Relaxed structures: MgZn2O3

In MgZn2O3, every O atom was replaced by S, Se or Te. Each began in the structure of MgZn2O3, and the atoms and the lattice relaxed within its symmetry.

MgZn2S3 (P3m1), relaxed in PBE (GPAW):
{"group": "P3m1", "cell": {"a": 3.905, "c": 19.205}, "sites": [["Mg", "1a", 0, 0, 0.6605], ["Mg", "1c", "2/3", "1/3", 0.8351], ["S", "1a", 0, 0, 0.2057], ["S", "1a", 0, 0, 0.5317], ["S", "1a", 0, 0, 0.8806], ["S", "1c", "2/3", "1/3", 0.043], ["S", "1c", "2/3", "1/3", 0.3685], ["S", "1c", "2/3", "1/3", 0.7068], ["Zn", "1a", 0, 0, 0.0033], ["Zn", "1a", 0, 0, 0.3289], ["Zn", "1c", "2/3", "1/3", 0.1661], ["Zn", "1c", "2/3", "1/3", 0.4915]]}

MgZn2Se3 (P3m1), relaxed in PBE (GPAW):
{"group": "P3m1", "cell": {"a": 4.107, "c": 20.257}, "sites": [["Mg", "1a", 0, 0, 0.6602], ["Mg", "1c", "2/3", "1/3", 0.8349], ["Se", "1a", 0, 0, 0.2059], ["Se", "1a", 0, 0, 0.5316], ["Se", "1a", 0, 0, 0.8809], ["Se", "1c", "2/3", "1/3", 0.0432], ["Se", "1c", "2/3", "1/3", 0.3685], ["Se", "1c", "2/3", "1/3", 0.707], ["Zn", "1a", 0, 0, 0.0034], ["Zn", "1a", 0, 0, 0.3288], ["Zn", "1c", "2/3", "1/3", 0.1661], ["Zn", "1c", "2/3", "1/3", 0.4913]]}

MgZn2Te3 (P3m1), relaxed in PBE (GPAW):
{"group": "P3m1", "cell": {"a": 4.423, "c": 21.96}, "sites": [["Mg", "1a", 0, 0, 0.6586], ["Mg", "1c", "2/3", "1/3", 0.835], ["Te", "1a", 0, 0, 0.2062], ["Te", "1a", 0, 0, 0.53], ["Te", "1a", 0, 0, 0.883], ["Te", "1c", "2/3", "1/3", 0.0444], ["Te", "1c", "2/3", "1/3", 0.3679], ["Te", "1c", "2/3", "1/3", 0.707], ["Zn", "1a", 0, 0, 0.0048], ["Zn", "1a", 0, 0, 0.3283], ["Zn", "1c", "2/3", "1/3", 0.1665], ["Zn", "1c", "2/3", "1/3", 0.4899]]}
